Relaxed structures: Ga2MnWO8

One point defect at a time was put into Ga2MnWO8: O vacancy (next to 2 Ga and 1 W); O interstitial; H interstitial. The perfect cell has 24 atoms. Its lattice was held, and the atoms relaxed.

Ga2MnWO8 (Cmmm), spin-polarized, relaxed in PBEsol:
{"group": "Cmmm", "cell": {"a": 6.324, "b": 6.652, "c": 5.813}, "sites": [["Ga", "4l", 0, 0.5, 0.2423], ["Mn", "2a", 0, 0, 0], ["O", "4g", 0.2048, 0.5, 0], ["O", "4h", 0.1962, 0.5, 0.5], ["O", "8n", 0, 0.188, 0.2517], ["W", "2d", 0, 0, 0.5]]}

A neutral O vacancy (next to 2 Ga and 1 W) in Ga2MnWO8 (Cmmm), 24-atom cell, spin-polarized, relaxed in r2SCAN:
{"group": "Imm2", "cell": {"a": 6.634, "b": 11.663, "c": 6.316}, "sites": [["Ga", "4d", 0, 0.144, 0.5049], ["Ga", "4d", 0, 0.377, 0.5069], ["Mn", "4d", 0, 0.2528, 0.0055], ["O", "2a", 0, 0, 0.6544], ["O", "2b", 0, 0.5, 0.3023], ["O", "2b", 0, 0.5, 0.6998], ["O", "4d", 0, 0.2545, 0.7109], ["O", "4d", 0, 0.2567, 0.3012], ["O", "8e", 0.1895, 0.1111, 0.014], ["O", "8e", 0.2051, 0.3853, 0.9952], ["W", "2a", 0, 0, 0.9438], ["W", "2b", 0, 0.5, 0.0002]]}

A neutral O vacancy (next to 2 Ga and 1 W) in Ga2MnWO8 (Cmmm), 24-atom cell, spin-polarized, relaxed in PBEsol:
{"group": "Imm2", "cell": {"a": 6.652, "b": 11.626, "c": 6.324}, "sites": [["Ga", "4d", 0, 0.124, 0.4922], ["Ga", "4d", 0, 0.3559, 0.4972], ["Mn", "4d", 0, 0.2427, 0.9955], ["O", "2a", 0, 0, 0.2988], ["O", "2a", 0, 0, 0.6963], ["O", "2b", 0, 0.5, 0.3444], ["O", "4d", 0, 0.2423, 0.7013], ["O", "4d", 0, 0.2451, 0.2892], ["O", "8e", 0.1848, 0.3837, 0.9867], ["O", "8e", 0.2025, 0.1205, 0.0038], ["W", "2a", 0, 0, 0.9973], ["W", "2b", 0, 0.5, 0.054]]}

A neutral O interstitial in Ga2MnWO8 (Cmmm), 24-atom cell, spin-polarized, relaxed in r2SCAN:
25
Lattice="6.3157 0 0 0 -6.6341 0 -3.1578 3.3171 -5.8313" pbc="T T T"
O -1.929 -0.131 -5.774
Mn -0.051 -0.144 -5.716
Ga 0.004 -3.429 -4.428
O 3.139 -2.068 -4.399
Ga 3.101 0.019 -4.412
O 0.066 1.188 -4.381
O 3.138 2.109 -4.366
O -0.001 -1.344 -4.238
O 4.453 0.222 -2.986
O -1.24 -3.491 -2.941
O 1.235 -3.371 -2.927
W 3.152 -3.286 -2.944
W -0.005 -0.006 -2.887
O 1.94 0.036 -2.899
O 3.722 -1.691 -1.913
O -0.004 -1.279 -1.473
O 0.031 -5.405 -1.44
O 3.175 -4.535 -1.442
Ga -0.029 -3.358 -1.415
Ga 3.19 0.23 -1.423
O 2.629 -2.221 -1.186
Mn 0.01 -6.63 -0.005
O 1.891 -6.617 -0.01
O 4.45 -6.613 -0.003
O 4.983 -3.328 -0.006

A neutral O interstitial in Ga2MnWO8 (Cmmm), 24-atom cell, spin-polarized, relaxed in PBEsol:
25
Lattice="6.3241 0 0 0 -6.6524 0 -3.162 3.3262 -5.8129" pbc="T T T"
O -1.923 -0.137 -5.757
Mn -0.049 -0.145 -5.692
Ga 0.004 -3.441 -4.416
O 3.147 -2.075 -4.396
Ga 3.106 0.022 -4.397
O 0.069 1.192 -4.368
O 3.139 2.117 -4.357
O -0.003 -1.353 -4.225
O 4.455 0.223 -2.975
O -1.243 -3.503 -2.932
O 1.236 -3.372 -2.917
W 3.156 -3.289 -2.937
W -0.003 -0.009 -2.879
O 1.94 0.034 -2.888
O 3.724 -1.692 -1.907
O -0.008 -1.283 -1.463
O 0.031 -5.423 -1.433
O 3.179 -4.538 -1.43
Ga -0.03 -3.366 -1.412
Ga 3.198 0.242 -1.419
O 2.633 -2.234 -1.176
O 4.464 -6.631 -0.003
O 4.985 -3.338 -0.003
Mn 0.011 0.001 -0.008
O 1.889 0.008 -0.015

A neutral H interstitial in Ga2MnWO8 (Cmmm), 24-atom cell, spin-polarized, relaxed in r2SCAN:
25
Lattice="6.3157 0 0 0 -6.6341 0 -3.1578 3.3171 -5.8313" pbc="T T T"
O 3.054 -2.021 -4.46
Ga 3.093 0.04 -4.488
O 3.201 2.153 -4.451
Ga -0.113 -3.263 -4.384
O 0.013 -1.296 -4.304
O -0.133 1.389 -4.286
O 1.185 -3.335 -2.956
W -0.076 0.04 -3.004
O 4.343 -0.018 -2.988
O 1.844 0.128 -3.03
W 3.082 -3.277 -2.941
O -1.314 -3.189 -2.914
O 3.025 -1.928 -1.659
O 3.171 -4.613 -1.64
Ga 3.045 0.055 -1.56
O -0.104 -5.338 -1.485
Ga -0.065 -3.277 -1.456
O 0.043 -1.164 -1.493
Mn 0.078 -6.549 -0.057
O 1.886 -6.492 -0.057
O 1.211 -3.324 -0.057
Mn 3.059 -3.295 -0.057
O 4.941 -3.095 -0.057
H 4.499 -1.192 -0.057
O 4.4 -0.21 -0.057

A neutral H interstitial in Ga2MnWO8 (Cmmm), 24-atom cell, spin-polarized, relaxed in PBEsol (doubtful):
25
Lattice="6.3241 0 0 0 -6.6524 0 -3.162 3.3262 -5.8129" pbc="T T T"
Ga 3.101 0.036 -4.475
Ga -0.109 -3.27 -4.394
O 3.052 -2.038 -4.417
O 0.019 -1.282 -4.418
O -0.137 1.378 -4.394
O 3.196 2.169 -4.405
W -0.073 0.034 -3.049
O 4.347 -0.013 -2.98
O 1.846 0.132 -3.018
O 1.185 -3.339 -2.945
W 3.089 -3.292 -2.877
O -1.316 -3.195 -2.908
O -0.11 -5.364 -1.509
O 3.181 -4.608 -1.507
Ga -0.061 -3.291 -1.451
O 3.025 -1.949 -1.532
O 0.034 -1.157 -1.52
Ga 3.053 0.056 -1.532
Mn 0.065 -6.564 -0.056
O 1.864 -6.514 -0.056
O 1.227 -3.336 -0.056
Mn 3.071 -3.278 -0.056
O 4.952 -3.078 -0.056
H 4.51 -1.23 -0.056
O 4.419 -0.225 -0.056
